Crystal record: Ba4PCl5 (Immm)

Ba4PCl5 was built from Ba4AsBr5 (Immm) by replacing Br by Cl, then replacing As by P.

How was it computed?
Structure relaxed by r2SCAN in a DFT program. Also run on that structure: the hybrid HSE06. Relaxed separately: PBEsol and the machine-learned potential MACE-MPA-0.

Computing times, on virtual CPUs of a shared AMD EPYC server
Method | k-points | One run
r2SCAN | 5×5×5 | 75 s on 1 CPU
PBEsol | 5×5×5 | 51 s on 1 CPU
DD-PBE0 | 3×3×3 | 44 s on 2 CPUs
HSE06 | 3×3×3 | 36 s on 2 CPUs
MACE-MPA-0 | n/a | under 1 s on 1 CPU
One run is the wall time to compute the 10-atom cell from scratch, at fixed geometry with those k-points, plus any analysis of its bands, orbitals and charges, which differs between methods. One run of DD-PBE0 leaves out the run for its permittivity. Semilocal runs correct the energies, forces and stresses of HSE06 for a coarse k-mesh, and a single run's time leaves them out.

The formation energy's elemental references include orthorhombic P. The HSE06 k-mesh is coarse, which can put its gap about 0.05 eV off.

Where are the atoms?
The crystal is orthorhombic (Immm). Its primitive cell in fractional coordinates:
a, b, c = 4.775, 8.571, 10.084 Å; α, β, γ = 115.15°, 103.7°, 90°
P 0.5 0.5 0
Cl 0.5 0 0
Cl 0.8248 0.0854 0.6496
Cl 0.1752 0.9146 0.3504
Cl 0.8248 0.5643 0.6496
Cl 0.1752 0.4357 0.3504
Ba 0 0.2526 0
Ba 0 0.7474 0
Ba 0.6865 0.6865 0.3729
Ba 0.3135 0.3135 0.6271

What does the calculation predict?
Property | r2SCAN | HSE06 | PBEsol | MACE-MPA-0
Band gap (eV) | 1.87 | 2.36 | 1.50 | n/a
Formation energy (eV/atom) | −2.526 | n/a | −2.253 | −2.278
Volume per atom (Å³) | 36.05 | n/a | 34.51 | 36.57
Mean static permittivity | 9.4 | n/a | 10.3 | n/a
Bulk modulus (GPa) | n/a | n/a | 27 | 25
Harmonic-mean electron mass (m_e) | 0.543 | 0.524 | n/a | n/a

In r2SCAN the gap is indirect; the valence edge is mainly P p; the conduction edge is mainly Ba d. The hybrid DD-PBE0 in a DFT program disagrees on the band gap, giving 3.32 eV.

What is known of its stability?
At 0 K, r2SCAN finds no imaginary vibration at the zone centre.